Relaxed structures: GdAuAl4Ge2

In GdAuAl4Ge2, every Au atom was replaced by Cu, Ag or Pt. Each began in the structure of GdAuAl4Ge2, and the atoms and the lattice relaxed within its symmetry.

GdAuAl4Ge2 (R-3m), spin-polarized, relaxed in PBEsol:
{"group": "R-3m", "cell": {"a": 4.204, "c": 30.792}, "sites": [["Al", "6c", 0, 0, 0.193], ["Al", "6c", 0, 0, 0.4159], ["Au", "3b", 0, 0, 0.5], ["Gd", "3a", 0, 0, 0], ["Ge", "6c", 0, 0, 0.2782]]}

GdAuAl4Ge2 (R-3m), spin-polarized, relaxed in r2SCAN:
{"group": "R-3m", "cell": {"a": 4.211, "c": 31.117}, "sites": [["Al", "6c", 0, 0, 0.1925], ["Al", "6c", 0, 0, 0.417], ["Au", "3b", 0, 0, 0.5], ["Gd", "3a", 0, 0, 0], ["Ge", "6c", 0, 0, 0.2769]]}

GdAuAl4Ge2 (R-3m), spin-polarized, relaxed in HSE06:
{"group": "R-3m", "cell": {"a": 4.22, "c": 31.065}, "sites": [["Al", "6c", 0, 0, 0.1919], ["Al", "6c", 0, 0, 0.4172], ["Au", "3b", 0, 0, 0.5], ["Gd", "3a", 0, 0, 0], ["Ge", "6c", 0, 0, 0.2771]]}

GdCuAl4Ge2 (R-3m), spin-polarized, relaxed in r2SCAN:
{"group": "R-3m", "cell": {"a": 4.127, "c": 30.768}, "sites": [["Al", "6c", 0, 0, 0.1897], ["Al", "6c", 0, 0, 0.4207], ["Cu", "3b", 0, 0, 0.5], ["Gd", "3a", 0, 0, 0], ["Ge", "6c", 0, 0, 0.2758]]}

GdCuAl4Ge2 (R-3m), spin-polarized, relaxed in HSE06:
{"group": "R-3m", "cell": {"a": 4.141, "c": 30.755}, "sites": [["Al", "6c", 0, 0, 0.1896], ["Al", "6c", 0, 0, 0.4202], ["Cu", "3b", 0, 0, 0.5], ["Gd", "3a", 0, 0, 0], ["Ge", "6c", 0, 0, 0.2759]]}

GdAgAl4Ge2 (R-3m), spin-polarized, relaxed in r2SCAN:
{"group": "R-3m", "cell": {"a": 4.214, "c": 31.209}, "sites": [["Ag", "3b", 0, 0, 0.5], ["Al", "6c", 0, 0, 0.1929], ["Al", "6c", 0, 0, 0.4167], ["Gd", "3a", 0, 0, 0], ["Ge", "6c", 0, 0, 0.2771]]}

GdAgAl4Ge2 (R-3m), spin-polarized, relaxed in HSE06:
{"group": "R-3m", "cell": {"a": 4.225, "c": 31.156}, "sites": [["Ag", "3b", 0, 0, 0.5], ["Al", "6c", 0, 0, 0.1925], ["Al", "6c", 0, 0, 0.4167], ["Gd", "3a", 0, 0, 0], ["Ge", "6c", 0, 0, 0.2772]]}

GdPtAl4Ge2 (R-3m), spin-polarized, relaxed in r2SCAN:
{"group": "R-3m", "cell": {"a": 4.16, "c": 31.387}, "sites": [["Al", "6c", 0, 0, 0.1914], ["Al", "6c", 0, 0, 0.4198], ["Gd", "3a", 0, 0, 0], ["Ge", "6c", 0, 0, 0.2771], ["Pt", "3b", 0, 0, 0.5]]}

GdPtAl4Ge2 (R-3m), spin-polarized, relaxed in HSE06:
{"group": "R-3m", "cell": {"a": 4.163, "c": 31.381}, "sites": [["Al", "6c", 0, 0, 0.1913], ["Al", "6c", 0, 0, 0.4198], ["Gd", "3a", 0, 0, 0], ["Ge", "6c", 0, 0, 0.2771], ["Pt", "3b", 0, 0, 0.5]]}

GdCuAl4Ge2 (R-3m), held on the lattice of GdAuAl4Ge2, spin-polarized, relaxed in PBEsol:
{"group": "R-3m", "cell": {"a": 4.204, "c": 30.792}, "sites": [["Al", "6c", 0, 0, 0.1895], ["Al", "6c", 0, 0, 0.4199], ["Cu", "3b", 0, 0, 0.5], ["Gd", "3a", 0, 0, 0], ["Ge", "6c", 0, 0, 0.2768]]}

GdCuAl4Ge2 (R-3m), held on the lattice of GdAuAl4Ge2, spin-polarized, relaxed in r2SCAN:
{"group": "R-3m", "cell": {"a": 4.21, "c": 31.131}, "sites": [["Al", "6c", 0, 0, 0.1893], ["Al", "6c", 0, 0, 0.4208], ["Cu", "3b", 0, 0, 0.5], ["Gd", "3a", 0, 0, 0], ["Ge", "6c", 0, 0, 0.2755]]}

GdCuAl4Ge2 (R-3m), held on the lattice of GdAuAl4Ge2, spin-polarized, relaxed in HSE06:
{"group": "R-3m", "cell": {"a": 4.221, "c": 31.066}, "sites": [["Al", "6c", 0, 0, 0.1892], ["Al", "6c", 0, 0, 0.4203], ["Cu", "3b", 0, 0, 0.5], ["Gd", "3a", 0, 0, 0], ["Ge", "6c", 0, 0, 0.2756]]}
